Relaxed structures: La3Ga2Ge4

Films of La3Ga2Ge4 were cut with (001), (010) or (110) faces. Each has the bulk's composition, and bare surfaces. Indices refer to the conventional cell of the ordered crystal (C2/m). The in-plane lattice was held at the bulk's, and all atoms relaxed.

La3Ga2Ge4 (C2/m), relaxed in PBEsol:
{"group": "C2/m", "cell": {"a": 11.427, "b": 4.263, "c": 8.567, "beta": 99.26}, "sites": [["Ga", "4i", 0.1366, 0.5, 0.305], ["Ge", "4i", 0.037, 0, 0.3678], ["Ge", "4i", 0.2024, 0.5, 0.0391], ["La", "2a", 0, 0, 0], ["La", "4i", 0.1661, 0.5, 0.6688]]}

The (001) surface of La3Ga2Ge4 (C2/m), 8.5 Å film, relaxed in r2SCAN:
9
Lattice="6.2222 0.0464 0 -1.4902 3.9942 0 0 0 19.2197" pbc="T T F"
Ge 3.524 3.59 6.499
Ga 3.04 1.134 6.682
La 0.148 2.33 6.824
Ge 1.976 0.737 9.2
La 3.41 3.547 9.61
Ge 0.112 2.317 10.019
La 1.941 0.724 12.396
Ga 5.271 1.966 12.538
Ge 3.296 3.505 12.72

The (001) surface of La3Ga2Ge4 (C2/m), 8.5 Å film, relaxed in PBEsol:
9
Lattice="6.098 0.0001 0 -1.4901 3.994 0 0 0 19.2197" pbc="T T F"
Ge 3.47 3.57 6.519
Ga 3.01 1.123 6.753
La 0.154 2.333 6.891
Ge 1.919 0.716 9.18
La 3.316 3.512 9.61
Ge 0.105 2.314 10.039
La 1.87 0.698 12.329
Ga 5.112 1.907 12.467
Ge 3.162 3.455 12.701

The (010) surface of La3Ga2Ge4 (C2/m), 8.5 Å film, relaxed in r2SCAN:
36
Lattice="8.6442 0.2133 0 -1.5749 11.5895 0 0 0 19.3947" pbc="T T F"
Ga 2.283 1.367 6.198
Ga 4.787 10.436 6.198
Ge 0.037 2.601 6.432
Ge 4.588 5.165 6.436
Ge 2.481 6.638 6.436
Ge 7.032 9.201 6.432
La 5.525 2.114 6.537
La 1.545 9.689 6.537
La -0.787 5.795 6.632
Ge 3.236 0.77 8.509
La 2.331 3.944 8.547
La 4.738 7.858 8.547
Ge 3.833 11.032 8.509
La 0 0 8.57
Ge 7.701 3.441 8.626
Ge -0.632 8.361 8.626
Ga 5.583 4.742 8.659
Ga 1.486 7.061 8.659
Ga 2.273 1.266 10.736
Ga 4.796 10.537 10.736
La 5.525 2.064 10.848
Ge 0.156 2.567 10.769
La -0.787 5.795 10.825
Ge 6.913 9.236 10.769
La 1.544 9.739 10.848
Ge 4.621 5.238 10.886
Ge 2.448 6.565 10.886
La 0 0 12.762
La 2.332 3.895 12.857
La 4.737 7.908 12.857
Ge 3.268 0.843 12.958
Ge 7.82 3.407 12.962
Ge -0.75 8.396 12.962
Ge 3.801 10.96 12.958
Ga 5.574 4.641 13.197
Ga 1.495 7.161 13.197

The (010) surface of La3Ga2Ge4 (C2/m), 8.5 Å film, relaxed in PBEsol:
36
Lattice="8.5669 -0.0001 0 -1.8393 11.2777 0 0 0 19.3947" pbc="T T F"
Ga 2.238 1.296 6.22
Ga 4.49 9.982 6.22
Ge -0.027 2.52 6.446
Ge 4.393 4.85 6.424
Ge 2.334 6.427 6.424
Ge 6.755 8.758 6.446
La 5.422 1.895 6.567
La -0.92 5.639 6.621
La 1.306 9.383 6.567
Ge 3.199 0.675 8.539
Ge 3.529 10.602 8.539
La 0 0 8.593
Ge 7.545 3.143 8.628
La 2.217 3.776 8.591
Ga 5.444 4.476 8.636
Ga 1.284 6.802 8.636
La 4.51 7.501 8.591
Ge -0.817 8.134 8.628
Ga 2.203 1.163 10.759
La 5.43 1.862 10.804
Ge 0.103 2.495 10.767
La -0.92 5.639 10.801
Ge 6.625 8.782 10.767
La 1.298 9.415 10.804
Ga 4.524 10.114 10.759
Ge 4.449 4.963 10.855
Ge 2.279 6.314 10.855
La 0 0 12.773
La 2.226 3.744 12.828
La 4.502 7.534 12.828
Ge 7.675 3.119 12.949
Ge -0.947 8.159 12.949
Ge 3.254 0.788 12.971
Ge 3.474 10.489 12.971
Ga 5.409 4.343 13.175
Ga 1.318 6.935 13.175

The (110) surface of La3Ga2Ge4 (C2/m), 12.0 Å film, relaxed in r2SCAN:
27
Lattice="8.6442 0.1995 0 -0.7874 6.1741 0 0 0 23.8734" pbc="T T F"
Ga 5.611 5.617 6.291
Ge 8.025 4.951 6.785
La 2.486 5.289 6.798
Ge 3.178 2.163 7.672
La 0.061 1.624 7.938
Ge 5.571 1.235 8.021
La 5.6 4.236 9.214
Ge 0.095 4.55 9.165
Ga 2.495 3.803 9.462
Ga 6.279 0.959 10.456
La 3.228 0.594 10.579
Ge 0.082 0.207 10.738
La 0.07 3.099 11.937
Ge 3.166 3.532 11.863
Ge 5.619 2.865 12.011
Ge 0.058 5.99 13.135
La 5.556 5.803 13.295
Ga 2.505 5.437 13.417
Ga 6.29 2.594 14.412
Ge 0.045 1.647 14.708
La 3.185 2.161 14.659
La 0.079 4.573 15.935
Ge 3.213 5.162 15.852
Ge 5.607 4.234 16.201
La 6.298 1.107 17.076
Ge 0.76 1.446 17.089
Ga 3.174 0.779 17.583

The (110) surface of La3Ga2Ge4 (C2/m), 12.0 Å film, relaxed in PBEsol:
27
Lattice="8.5669 -0.0001 0 -0.9196 6.0283 0 0 0 23.8734" pbc="T T F"
Ga 5.364 5.175 6.314
Ge 7.773 4.517 6.807
La 2.284 5.053 6.834
Ge 3.126 2.051 7.64
Ge 5.453 0.985 8.042
La 0.017 1.512 7.997
Ge -0.001 4.431 9.157
La 5.442 3.965 9.277
Ga 2.329 3.547 9.478
Ga 6.207 0.824 10.438
La 3.162 0.494 10.592
Ge 0.026 0.135 10.763
Ge 3.088 3.43 11.831
La 0 3.015 11.937
Ge 5.479 2.6 12.042
Ge -0.026 5.895 13.111
La 5.405 5.536 13.281
Ga 2.359 5.206 13.435
Ga 6.238 2.483 14.395
La 3.125 2.064 14.596
Ge 0 1.599 14.717
Ge 3.114 5.045 15.832
La -0.017 4.518 15.877
Ge 5.441 3.979 16.233
La 6.283 0.977 17.04
Ge 0.793 1.513 17.067
Ga 3.203 0.855 17.56
